Relaxed structures: Pb2CdS3

In Pb2CdS3, every Cd atom was replaced by Zn or Hg. Each began in the structure of Pb2CdS3, and the atoms and the lattice relaxed within its symmetry.

Pb2CdS3 (Cmcm), relaxed in PBEsol (our DFT code):
{"group": "Cmcm", "cell": {"a": 5.817, "b": 16.931, "c": 5.808}, "sites": [["Cd", "4c", 0, 0.4195, 0.75], ["Pb", "4c", 0, 0.0814, 0.75], ["Pb", "4c", 0, 0.2523, 0.25], ["S", "4c", 0, 0.0843, 0.25], ["S", "4c", 0, 0.2665, 0.75], ["S", "4c", 0, 0.4286, 0.25]]}

Pb2CdS3 (Cmcm), relaxed in r2SCAN (our DFT code):
{"group": "Cmcm", "cell": {"a": 5.887, "b": 17.127, "c": 5.882}, "sites": [["Cd", "4c", 0, 0.4201, 0.75], ["Pb", "4c", 0, 0.0806, 0.75], ["Pb", "4c", 0, 0.2517, 0.25], ["S", "4c", 0, 0.0833, 0.25], ["S", "4c", 0, 0.2679, 0.75], ["S", "4c", 0, 0.4286, 0.25]]}

Pb2CdS3 (Cmcm), relaxed in LDA (CP2K):
{"group": "Cmcm", "cell": {"a": 5.736, "b": 16.8, "c": 5.722}, "sites": [["Cd", "4c", 0, 0.4186, 0.75], ["Pb", "4c", 0, 0.0814, 0.75], ["Pb", "4c", 0, 0.2517, 0.25], ["S", "4c", 0, 0.0846, 0.25], ["S", "4c", 0, 0.2635, 0.75], ["S", "4c", 0, 0.4272, 0.25]]}

Pb2ZnS3 (Cmcm), unstable to distortion according to a learned potential, relaxed in PBEsol (our DFT code):
{"group": "Cmcm", "cell": {"a": 5.779, "b": 16.377, "c": 5.794}, "sites": [["Pb", "4c", 0, 0.0818, 0.25], ["Pb", "4c", 0, 0.2547, 0.75], ["S", "4c", 0, 0.0843, 0.75], ["S", "4c", 0, 0.281, 0.25], ["S", "4c", 0, 0.437, 0.75], ["Zn", "4c", 0, 0.4229, 0.25]]}

Pb2ZnS3 (Cmcm), unstable to distortion according to a learned potential, relaxed in r2SCAN (our DFT code):
{"group": "Cmcm", "cell": {"a": 5.857, "b": 16.53, "c": 5.879}, "sites": [["Pb", "4c", 0, 0.0805, 0.25], ["Pb", "4c", 0, 0.2537, 0.75], ["S", "4c", 0, 0.0835, 0.75], ["S", "4c", 0, 0.2829, 0.25], ["S", "4c", 0, 0.4375, 0.75], ["Zn", "4c", 0, 0.4237, 0.25]]}

Pb2ZnS3 (Cmcm), unstable to distortion according to a learned potential, relaxed in LDA (CP2K):
{"group": "Cmcm", "cell": {"a": 5.691, "b": 16.227, "c": 5.694}, "sites": [["Pb", "4c", 0, 0.0818, 0.25], ["Pb", "4c", 0, 0.2541, 0.75], ["S", "4c", 0, 0.0843, 0.75], ["S", "4c", 0, 0.2795, 0.25], ["S", "4c", 0, 0.4362, 0.75], ["Zn", "4c", 0, 0.4224, 0.25]]}

Pb2HgS3 (Cmcm), unstable to distortion according to a learned potential, relaxed in PBEsol (our DFT code):
{"group": "Cmcm", "cell": {"a": 5.893, "b": 16.756, "c": 5.862}, "sites": [["Hg", "4c", 0, 0.4191, 0.75], ["Pb", "4c", 0, 0.0805, 0.75], ["Pb", "4c", 0, 0.2529, 0.25], ["S", "4c", 0, 0.0857, 0.25], ["S", "4c", 0, 0.2659, 0.75], ["S", "4c", 0, 0.4299, 0.25]]}

Pb2HgS3 (Cmcm), unstable to distortion according to a learned potential, relaxed in r2SCAN (our DFT code):
{"group": "Cmcm", "cell": {"a": 5.997, "b": 16.868, "c": 5.966}, "sites": [["Hg", "4c", 0, 0.4195, 0.75], ["Pb", "4c", 0, 0.0789, 0.75], ["Pb", "4c", 0, 0.2522, 0.25], ["S", "4c", 0, 0.0854, 0.25], ["S", "4c", 0, 0.2678, 0.75], ["S", "4c", 0, 0.4311, 0.25]]}

Pb2HgS3 (Cmcm), unstable to distortion according to a learned potential, relaxed in LDA (CP2K):
{"group": "Cmcm", "cell": {"a": 5.769, "b": 16.709, "c": 5.742}, "sites": [["Hg", "4c", 0, 0.419, 0.75], ["Pb", "4c", 0, 0.0815, 0.75], ["Pb", "4c", 0, 0.252, 0.25], ["S", "4c", 0, 0.0847, 0.25], ["S", "4c", 0, 0.2629, 0.75], ["S", "4c", 0, 0.4269, 0.25]]}

Pb2ZnS3 (Cmcm), held on the lattice of Pb2CdS3, relaxed in HSE06 (our DFT code):
{"group": "Cmcm", "cell": {"a": 5.89, "b": 17.103, "c": 5.883}, "sites": [["Pb", "4c", 0, 0.0758, 0.75], ["Pb", "4c", 0, 0.2508, 0.25], ["S", "4c", 0, 0.0836, 0.25], ["S", "4c", 0, 0.2858, 0.75], ["S", "4c", 0, 0.4387, 0.25], ["Zn", "4c", 0, 0.4248, 0.75]]}

Pb2ZnS3 (Cmcm), held on the lattice of Pb2CdS3, relaxed in PBEsol (our DFT code):
{"group": "Cmcm", "cell": {"a": 5.817, "b": 16.93, "c": 5.808}, "sites": [["Pb", "4c", 0, 0.0781, 0.75], ["Pb", "4c", 0, 0.2524, 0.25], ["S", "4c", 0, 0.084, 0.25], ["S", "4c", 0, 0.2853, 0.75], ["S", "4c", 0, 0.4381, 0.25], ["Zn", "4c", 0, 0.4246, 0.75]]}

Pb2ZnS3 (Cmcm), held on the lattice of Pb2CdS3, relaxed in r2SCAN (our DFT code):
{"group": "Cmcm", "cell": {"a": 5.887, "b": 17.128, "c": 5.882}, "sites": [["Pb", "4c", 0, 0.0768, 0.75], ["Pb", "4c", 0, 0.2506, 0.25], ["S", "4c", 0, 0.0829, 0.25], ["S", "4c", 0, 0.2873, 0.75], ["S", "4c", 0, 0.4389, 0.25], ["Zn", "4c", 0, 0.4254, 0.75]]}

Pb2ZnS3 (Cmcm), held on the lattice of Pb2CdS3, relaxed in LDA (CP2K):
{"group": "Cmcm", "cell": {"a": 5.736, "b": 16.8, "c": 5.722}, "sites": [["Pb", "4c", 0, 0.0785, 0.75], ["Pb", "4c", 0, 0.252, 0.25], ["S", "4c", 0, 0.0838, 0.25], ["S", "4c", 0, 0.284, 0.75], ["S", "4c", 0, 0.4375, 0.25], ["Zn", "4c", 0, 0.4241, 0.75]]}
